Crystal record: SnGe3S8 (I-42m)

This crystal was derived from GeS2 (P42/nmc) by replacing 25% of the Ge by Sn in an ordered pattern.

Method
The DFT code relaxed the cell in PBE+D3(BJ), with the DFT code's soft PAW datasets, plane waves to 420 eV, Gaussian smearing of 0.02 eV. A copy was also relaxed with the machine-learned potential PET-OMat-S+D3(BJ) and r2SCAN+D3(BJ)-ATM.

Computing times, on virtual CPUs of a shared Intel Xeon (Granite Rapids) server
Method | k-points | One run
PBE+D3(BJ) | 5×5×5 | 2.2 min on 1 CPU
r2SCAN+D3(BJ)-ATM | 5×5×5 | 89 s on 1 CPU
PET-OMat-S+D3(BJ) | n/a | under 1 s on 1 CPU
One run is the wall time to compute the 12-atom cell from scratch, at fixed geometry with those k-points, plus any analysis of its bands, orbitals and charges, which differs between methods.

The formation energy's elemental references include the S8 molecule.

Structure
The crystal is tetragonal (I-42m). Its primitive cell in extended XYZ format, in Å:
12
Lattice="-3.5548 3.5548 0 -3.5548 -3.5548 0 3.5548 0 10.8591" pbc="T T T"
S 0 1.772 9.453
S 0 -1.772 9.453
S -3.555 -1.66 3.932
S -3.555 1.66 3.932
S 1.895 0 6.928
S -1.895 0 6.928
S -5.337 0 1.406
S -1.772 0 1.406
Sn 0 0 5.43
Ge -3.555 0 5.43
Ge -1.777 -1.777 0
Ge -1.777 1.777 0

Stability
At 0 K, PBE+D3(BJ) finds no imaginary vibration at the zone centre. Its PBE+D3(BJ) energy of mixing from GeS2 and SnS2 in the P42/nmc structure is +5 meV/atom.

Properties
Property | PBE+D3(BJ) | PET-OMat-S+D3(BJ) | r2SCAN+D3(BJ)-ATM
Band gap (eV) | 0.94 | n/a | 1.37
Formation energy (eV/atom) | −0.408 | −0.413 | n/a
Volume per atom (Å³) | 22.87 | 22.62 | 23.32
Mean static permittivity | n/a | n/a | 8.8
Bulk modulus (GPa) | 31 | 35 | n/a

In PBE+D3(BJ) the gap is indirect; the valence edge is mainly S p; the conduction edge is mainly S p and Ge s.